Relaxed structures: Li2AgBr3

Films of Li2AgBr3 with (010) faces were cut to different thicknesses. Each has the bulk's composition, and bare surfaces. Indices refer to the conventional cell of the ordered crystal (C2/m). On the cubic axes of the simpler crystal in which Li and Ag aren't told apart, (010) is of the type {110}. The in-plane lattice was held at the bulk's, and all atoms relaxed.

The (010) surface of Li2AgBr3 (C2/m), 6.0 Å film, relaxed in PBE (VASP):
12
Lattice="6.9206 0 0 -2.3275 6.5265 0 0 0 17.0357" pbc="T T F"
Br 4.755 1.528 6.547
Br -0.162 4.998 6.547
Ag 0 0 6.551
Li 2.297 3.263 6.826
Li 3.46 0 8.518
Br 1.255 1.784 8.518
Li -1.164 3.263 8.518
Br 3.338 4.743 8.518
Li 2.297 3.263 10.21
Ag 0 0 10.484
Br 4.755 1.528 10.489
Br -0.162 4.998 10.489

The (010) surface of Li2AgBr3 (C2/m), 12.0 Å film, relaxed in PBE (VASP):
24
Lattice="6.9206 0 0 -2.3275 6.5265 0 0 0 23.0302" pbc="T T F"
Br 4.667 1.566 6.457
Br -0.074 4.96 6.457
Ag 0 0 6.706
Li 2.297 3.263 6.937
Li -1.164 3.263 8.129
Li 3.46 0 8.214
Br 1.171 1.759 8.544
Br 3.422 4.767 8.544
Br 4.53 1.572 10.419
Br 0.063 4.955 10.419
Ag 0 0 10.705
Li 2.297 3.263 10.733
Li 3.46 0 12.297
Ag -1.164 3.263 12.325
Br 1.227 1.692 12.611
Br 3.366 4.835 12.611
Br 4.586 1.504 14.486
Br 0.007 5.022 14.486
Li 2.297 3.263 14.816
Li 0 0 14.901
Li 3.46 0 16.094
Ag -1.164 3.263 16.324
Br 1.089 1.697 16.573
Br 3.504 4.83 16.573

The (010) surface of Li2AgBr3 (C2/m), 18.0 Å film, relaxed in PBE (VASP):
36
Lattice="6.9206 0 0 -2.3275 6.5265 0 0 0 29.0247" pbc="T T F"
Br 4.686 1.567 6.483
Br -0.093 4.959 6.483
Ag 0 0 6.686
Li 2.297 3.263 6.913
Li 3.46 0 8.249
Li -1.164 3.263 8.217
Br 1.203 1.755 8.536
Br 3.39 4.772 8.536
Br 4.565 1.603 10.441
Br 0.028 4.923 10.441
Ag 0 0 10.614
Li 2.297 3.263 10.649
Li 3.46 0 12.427
Ag -1.164 3.263 12.467
Br 1.281 1.641 12.578
Br 3.312 4.886 12.578
Li 0 0 14.512
Br 4.644 1.548 14.512
Li 2.297 3.263 14.512
Br -0.051 4.978 14.512
Br 1.281 1.641 16.446
Br 3.312 4.886 16.446
Li 3.46 0 16.598
Ag -1.164 3.263 16.557
Ag 0 0 18.411
Li 2.297 3.263 18.376
Br 4.565 1.603 18.584
Br 0.028 4.923 18.584
Br 1.203 1.755 20.488
Br 3.39 4.772 20.488
Li 3.46 0 20.776
Li -1.164 3.263 20.808
Li 2.297 3.263 22.111
Ag 0 0 22.338
Br 4.686 1.567 22.542
Br -0.093 4.959 22.542
